Ba2Mg3CdSb4 (C222)

This crystal was built from BaMg2Sb2 (I4/mmm) by replacing 25% of the Mg by Cd in an ordered pattern.

Method
r2SCAN: meta-GGA DFT (our DFT code), gave the structure
HSE06: hybrid DFT (our DFT code), relaxed for itself
PBEsol: plane-wave DFT (our DFT code), relaxed for itself

Computing times, on virtual CPUs of a shared AMD EPYC server
Method | k-points | One run
r2SCAN (our DFT code) | 5×5×5 | 2.2 min on 1 CPU
PBEsol (our DFT code) | 5×5×5 | 93 s on 1 CPU
SCAN (VASP) | 5×5×5 | not given
TASK (VASP) | 5×5×5 | not given
HSE06 (our DFT code) | 5×5×5 | 98 s on 8 CPUs
One run is the wall time to compute the 10-atom cell from scratch, at fixed geometry with those k-points, plus any analysis of its bands, orbitals and charges, which differs between methods.

Spin-orbit coupling is left out of the properties listed below, though the crystal holds Sb.

Structure
data_Ba2Mg3CdSb4
_symmetry_space_group_name_H-M 'C222'
_symmetry_Int_Tables_number 21
_cell_length_a 6.447
_cell_length_b 14.918
_cell_length_c 6.447
_cell_angle_alpha 90
_cell_angle_beta 90
_cell_angle_gamma 90
loop_
_atom_site_label
_atom_site_fract_x
_atom_site_fract_y
_atom_site_fract_z
Cd1 0 0 0.5
Mg1 0 0.5 0
Mg2 0 0.5 0.5
Mg3 0 0 0
Sb1 0.2532 0.1193 0.2462
Ba1 0.25 0.25 0.7443

Properties
Band gap (eV): r2SCAN gives 0.50, HSE06 gives 0.63, PBEsol gives 0.00
Formation energy (eV/atom): r2SCAN gives −0.857, HSE06 gives −0.828, PBEsol gives −0.703
Volume per atom (Å³): r2SCAN gives 31.00, HSE06 gives 30.83, PBEsol gives 29.66
Bulk modulus (GPa): HSE06 gives 37, PBEsol gives 38
Harmonic-mean electron mass (m_e): r2SCAN gives 0.301, HSE06 gives 0.278

In r2SCAN the gap is indirect; the valence edge is mainly Sb p; the conduction edge is mainly Ba d and Mg s. TASK in the program VASP disagrees on the band gap, giving 1.18 eV.

Stability
At 0 K, r2SCAN finds no imaginary vibration at the zone centre. Its r2SCAN energy of mixing from BaMg2Sb2 and BaCd2Sb2 in the I4/mmm structure is −5 meV/atom.